Relaxed structures: Ti3GaC

One point defect at a time was put into Ti3GaC: C vacancy; Ti interstitial; Ga interstitial. The perfect cell has 30 atoms. Its lattice was held, and the atoms relaxed.

Ti3GaC (Cmmm), relaxed in r2SCAN+D3(BJ)-ATM:
{"group": "Cmmm", "cell": {"a": 5.777, "b": 12.033, "c": 4.086}, "sites": [["C", "4i", 0, 0.1256, 0], ["Ga", "4j", 0, 0.3694, 0.5], ["Ti", "4e", 0.25, 0.25, 0], ["Ti", "4g", 0.2482, 0, 0], ["Ti", "4j", 0, 0.1273, 0.5]]}

A neutral C vacancy in Ti3GaC (Cmmm), 30-atom cell, relaxed in r2SCAN:
29
Lattice="-5.7972 0 4.099 2.8986 -6.0403 4.099 2.8986 6.0403 4.099" pbc="T T T"
Ti 0 -1.557 2.049
Ti 0 1.575 2.049
Ti 1.469 -3.013 4.066
C -0.008 -1.531 4.102
Ti -4.374 0.005 4.107
Ti -1.424 0.005 4.091
Ti 1.415 0.002 4.08
C -0.007 1.521 4.143
Ti -1.459 3.019 4.116
Ti 1.429 3.027 4.132
Ga 0.003 -4.452 6.132
Ga -2.888 -1.59 6.12
Ga 2.899 -1.553 6.148
Ga 2.899 1.565 6.148
Ti 0.006 -1.549 6.155
Ga -2.902 1.589 6.165
Ga -0.011 4.45 6.177
Ti -0.013 1.577 6.261
C -2.892 -4.519 8.154
Ti -1.44 -3.021 8.181
C 0 -1.492 8.198
Ti -1.486 -0.001 8.18
Ti 1.486 -0.001 8.216
Ti 4.382 0.002 8.217
Ti -1.457 2.967 8.216
Ti 1.457 2.967 8.18
C -2.891 4.509 8.195
Ti 0.013 1.577 10.135
Ti -0.006 -1.549 10.241

A neutral C vacancy in Ti3GaC (Cmmm), 30-atom cell, relaxed in PBEsol:
29
Lattice="-5.7521 0 4.0769 2.8761 -5.9873 4.0769 2.8761 5.9873 4.0769" pbc="T T T"
Ti 0 -1.547 2.038
Ti 0 1.564 2.038
Ti 1.457 -2.987 4.045
C -0.011 -1.514 4.079
Ti -4.333 0.004 4.082
Ti -1.419 0.004 4.072
Ti 1.409 0 4.06
C -0.008 1.502 4.125
Ti -1.447 2.996 4.093
Ti 1.419 3 4.108
Ga 0.005 -4.411 6.101
Ga -2.864 -1.576 6.094
Ti 0.008 -1.534 6.121
Ga 2.876 -1.544 6.115
Ga -2.881 1.576 6.13
Ga 2.876 1.552 6.115
Ga -0.012 4.412 6.137
Ti -0.011 1.554 6.227
C -2.868 -4.485 8.105
Ti -1.429 -2.991 8.137
Ti -1.481 -0.001 8.135
Ti 1.445 2.946 8.137
C 0 -1.47 8.154
Ti 1.481 -0.001 8.173
Ti 4.343 0 8.17
Ti -1.445 2.946 8.171
C -2.866 4.473 8.151
Ti 0.011 1.554 10.081
Ti -0.008 -1.534 10.186

A neutral C vacancy in Ti3GaC (Cmmm), 30-atom cell, relaxed in r2SCAN+D3(BJ)-ATM:
29
Lattice="-5.7769 0 4.0859 2.8884 -6.0167 4.0859 2.8884 6.0167 4.0859" pbc="T T T"
Ti 0 -1.553 2.043
Ti 0 1.572 2.043
Ti 1.464 -3.002 4.052
C -0.01 -1.524 4.089
Ti -4.353 0.006 4.094
Ti -1.424 0.006 4.077
Ti 1.414 0.001 4.065
C -0.007 1.514 4.132
Ti -1.454 3.009 4.103
Ti 1.425 3.015 4.12
Ga 0.004 -4.437 6.113
Ga -2.878 -1.581 6.1
Ti 0.006 -1.545 6.135
Ga 2.888 -1.544 6.129
Ga -2.892 1.58 6.145
Ga 2.888 1.554 6.129
Ti -0.013 1.571 6.245
Ga -0.011 4.436 6.157
C -2.881 -4.503 8.125
Ti -1.435 -3.008 8.154
C 0 -1.481 8.172
Ti -1.488 0.001 8.153
Ti 1.488 0.001 8.191
Ti 4.363 0.001 8.192
Ti -1.452 2.951 8.19
Ti 1.452 2.951 8.153
C -2.879 4.492 8.169
Ti 0.013 1.571 10.099
Ti -0.006 -1.545 10.209

A neutral Ti interstitial in Ti3GaC (Cmmm), 30-atom cell, relaxed in r2SCAN:
31
Lattice="-5.7972 0 4.099 2.8986 -6.0403 4.099 2.8986 6.0403 4.099" pbc="T T T"
Ti -0.035 -1.795 2.095
Ti -0.035 1.795 2.095
Ti 1.34 0 3.948
Ti 1.513 -3.005 4.117
C -0.042 -1.519 4.11
C -0.042 1.519 4.11
Ti 1.513 3.005 4.117
Ti -1.419 -3.08 4.158
Ti -1.541 0 4.181
Ti -1.419 3.08 4.158
Ti -4.386 0 5.122
Ga 0.13 -4.308 6.066
Ti 0.081 -1.53 6.134
Ti 0.081 1.53 6.134
Ga 0.13 4.308 6.066
Ga -2.784 -1.739 6.248
Ga 2.865 -1.439 6.152
Ga 2.865 1.439 6.152
Ga -2.784 1.739 6.248
Ti -1.491 0 8
Ti -1.374 -3.13 8.129
Ti -1.374 3.13 8.129
C -2.812 -4.623 8.196
C -0.04 -1.507 8.177
C -0.04 1.507 8.177
C -2.812 4.623 8.196
Ti 1.352 0 8.333
Ti 4.357 0 8.327
Ti -0.218 -1.63 10.209
Ti -0.218 1.63 10.209
Ti 1.379 0 11.26

A neutral Ti interstitial in Ti3GaC (Cmmm), 30-atom cell, relaxed in PBEsol:
31
Lattice="-5.7521 0 4.0769 2.8761 -5.9873 4.0769 2.8761 5.9873 4.0769" pbc="T T T"
Ti -0.036 -1.786 2.082
Ti -0.036 1.786 2.082
Ti 1.34 0 3.93
Ti -1.405 -3.057 4.136
Ti 1.503 -2.975 4.09
C -0.042 -1.501 4.088
Ti -1.534 0 4.143
C -0.042 1.501 4.088
Ti 1.503 2.975 4.09
Ti -1.405 3.057 4.136
Ti -4.364 0 5.102
Ga 0.131 -4.27 6.037
Ga 0.131 4.27 6.037
Ti 0.086 -1.517 6.101
Ga 2.842 -1.421 6.119
Ga 2.842 1.421 6.119
Ti 0.086 1.517 6.101
Ga -2.75 -1.716 6.211
Ga -2.75 1.716 6.211
Ti -1.481 0 7.971
Ti -1.359 -3.108 8.089
C -0.042 -1.491 8.132
C -0.042 1.491 8.132
Ti -1.359 3.108 8.089
C -2.795 -4.585 8.154
C -2.795 4.585 8.154
Ti 1.35 0 8.287
Ti 4.311 0 8.284
Ti -0.22 -1.622 10.155
Ti -0.22 1.622 10.155
Ti 1.355 0 11.186

A neutral Ti interstitial in Ti3GaC (Cmmm), 30-atom cell, relaxed in r2SCAN+D3(BJ)-ATM:
31
Lattice="-5.7769 0 4.0859 2.8884 -6.0167 4.0859 2.8884 6.0167 4.0859" pbc="T T T"
Ti -0.032 -1.793 2.087
Ti -0.032 1.793 2.087
Ti 1.34 0 3.933
Ti -1.411 -3.072 4.146
Ti 1.51 -2.989 4.104
C -0.044 -1.512 4.096
C -0.044 1.512 4.096
Ti 1.51 2.989 4.104
Ti -1.411 3.072 4.146
Ti -1.543 0 4.164
Ti -4.369 0 5.105
Ga 0.133 -4.292 6.049
Ga 0.133 4.292 6.049
Ti 0.082 -1.523 6.114
Ga 2.854 -1.428 6.133
Ga 2.854 1.428 6.133
Ti 0.082 1.523 6.114
Ga -2.771 -1.73 6.227
Ga -2.771 1.73 6.227
Ti -1.492 0 7.975
Ti -1.367 -3.12 8.102
Ti -1.367 3.12 8.102
C -2.804 -4.606 8.17
C -0.041 -1.499 8.151
C -0.041 1.499 8.151
C -2.804 4.606 8.17
Ti 1.351 0 8.308
Ti 4.334 0 8.303
Ti -0.22 -1.626 10.178
Ti -0.22 1.626 10.178
Ti 1.374 0 11.221

A neutral Ga interstitial in Ti3GaC (Cmmm), 30-atom cell, relaxed in r2SCAN:
31
Lattice="-5.7972 0 4.099 2.8986 -6.0403 4.099 2.8986 6.0403 4.099" pbc="T T T"
Ti -0.002 -1.59 2.064
Ti -0.002 1.59 2.064
Ti -1.556 0 3.94
Ti 1.49 -2.943 4.042
Ti 1.49 2.943 4.042
C 2.83 -4.517 4.103
C -0.054 -1.507 4.095
Ti 1.357 0 4.079
C -0.054 1.507 4.095
C 2.83 4.517 4.103
Ti -1.368 -3.145 4.177
Ti -1.368 3.145 4.177
Ti -4.507 0 4.377
Ga -2.911 -1.591 6.125
Ga 2.895 -1.565 6.138
Ti -0.091 -1.484 6.124
Ti -0.091 1.484 6.124
Ga -2.911 1.591 6.125
Ga 2.895 1.565 6.138
Ga 0.283 -4.022 6.214
Ga 0.283 4.022 6.214
Ti 1.296 0 7.87
Ti -1.449 -3.033 8.205
C -0.062 -1.503 8.19
Ti -1.538 0 8.183
C -0.062 1.503 8.19
Ti -1.449 3.033 8.205
Ti 4.221 0 8.382
Ga 2.078 0 10.218
Ti -0.053 -1.475 10.25
Ti -0.053 1.475 10.25

A neutral Ga interstitial in Ti3GaC (Cmmm), 30-atom cell, relaxed in PBEsol:
31
Lattice="-5.7521 0 4.0769 2.8761 -5.9873 4.0769 2.8761 5.9873 4.0769" pbc="T T T"
Ti 0.005 -1.585 2.051
Ti 0.005 1.585 2.051
Ti -1.546 0 3.925
Ti 1.476 -2.913 4.018
Ti 1.356 0 4.04
Ti 1.476 2.913 4.018
C 2.802 -4.487 4.082
C -0.06 -1.492 4.072
C -0.06 1.492 4.072
C 2.802 4.487 4.082
Ti -1.359 -3.124 4.168
Ti -1.359 3.124 4.168
Ti -4.465 0 4.364
Ga -2.882 -1.581 6.091
Ti -0.077 -1.464 6.093
Ga 2.87 -1.548 6.099
Ti -0.077 1.464 6.093
Ga 2.87 1.548 6.099
Ga -2.882 1.581 6.091
Ga 0.296 -3.982 6.186
Ga 0.296 3.982 6.186
Ti 1.294 0 7.833
Ti -1.44 -3.014 8.149
C -0.069 -1.486 8.146
Ti -1.534 0 8.125
C -0.069 1.486 8.146
Ti -1.44 3.014 8.149
Ti 4.185 0 8.337
Ti -0.064 -1.468 10.194
Ga 2.049 0 10.172
Ti -0.064 1.468 10.194

A neutral Ga interstitial in Ti3GaC (Cmmm), 30-atom cell, relaxed in r2SCAN+D3(BJ)-ATM:
31
Lattice="-5.7769 0 4.0859 2.8884 -6.0167 4.0859 2.8884 6.0167 4.0859" pbc="T T T"
Ti -0.001 -1.584 2.057
Ti -0.001 1.584 2.057
Ti -1.557 0 3.929
Ti 1.485 -2.93 4.028
Ti 1.485 2.93 4.028
C 2.819 -4.502 4.09
C -0.055 -1.499 4.082
Ti 1.359 0 4.064
C -0.055 1.499 4.082
C 2.819 4.502 4.09
Ti -1.361 -3.136 4.167
Ti -1.361 3.136 4.167
Ti -4.486 0 4.365
Ga -2.899 -1.584 6.105
Ga 2.884 -1.557 6.117
Ti -0.089 -1.476 6.104
Ti -0.089 1.476 6.104
Ga -2.899 1.584 6.105
Ga 2.884 1.557 6.117
Ga 0.284 -4.006 6.197
Ga 0.284 4.006 6.197
Ti 1.297 0 7.843
Ti -1.443 -3.024 8.178
C -0.063 -1.496 8.164
Ti -1.539 0 8.155
C -0.063 1.496 8.164
Ti -1.443 3.024 8.178
Ti 4.2 0 8.355
Ti -0.055 -1.47 10.217
Ga 2.069 0 10.186
Ti -0.055 1.47 10.217
